Crystal record: Ba2Rh2Zn (R-3m)

This crystal was built from Ba2Rh2Ga (R-3m) by replacing Ga by Zn.

r2SCAN: meta-GGA DFT (our DFT code), gave the structure
HSE06: hybrid DFT (our DFT code), relaxed for itself
PBEsol: plane-wave DFT (our DFT code), relaxed for itself
SevenNet-0: machine-learned potential, relaxed for itself

Computing times, on virtual CPUs of a shared AMD EPYC server
Method | k-points | One run
r2SCAN (our DFT code) | 10×10×10 | 94 s on 1 CPU
r2SCAN (VASP) | 10×10×10 | not given
PBEsol (our DFT code) | 10×10×10 | 57 s on 1 CPU
MVS (VASP) | 10×10×10 | not given
r2SCAN+SOC (our DFT code) | 10×10×10 | 2.1 min on 2 CPUs
HSE06 (our DFT code) | 10×10×10 | 64 s on 16 CPUs
SevenNet-0 | n/a | under 1 s on 1 CPU
One run is the wall time to compute the 5-atom cell from scratch, at fixed geometry with those k-points, plus any analysis of its bands, orbitals and charges, which differs between methods.

HSE06 tends to make a metal's bands too wide and its moments too large, so a GGA is often nearer to measurement. The density of states is a broadened average over interpolated bands, and can be 20% or more from the value at the Fermi level itself.

data_Ba2Rh2Zn
_symmetry_space_group_name_H-M 'R-3m'
_symmetry_Int_Tables_number 166
_cell_length_a 4.508
_cell_length_b 4.508
_cell_length_c 28.239
_cell_angle_alpha 90
_cell_angle_beta 90
_cell_angle_gamma 120
loop_
_atom_site_label
_atom_site_fract_x
_atom_site_fract_y
_atom_site_fract_z
Zn1 0 0 0
Rh1 0 0 0.3266
Ba1 0 0 0.4238

Formation energy (eV/atom): r2SCAN gives −0.335, HSE06 gives −0.394, PBEsol gives −0.260, SevenNet-0 gives −0.454
Volume per atom (Å³): r2SCAN gives 33.14, HSE06 gives 33.62, PBEsol gives 31.90, SevenNet-0 gives 35.82
Density of states at E_F (states/eV per atom): r2SCAN gives 0.67, HSE06 gives 0.52, PBEsol gives 0.95
Highest phonon at Γ (cm⁻¹): PBEsol gives 216, SevenNet-0 gives 220

It has no band gap in r2SCAN. It has none in HSE06 either.

At 0 K, PBEsol finds almost no stiffness against one strain.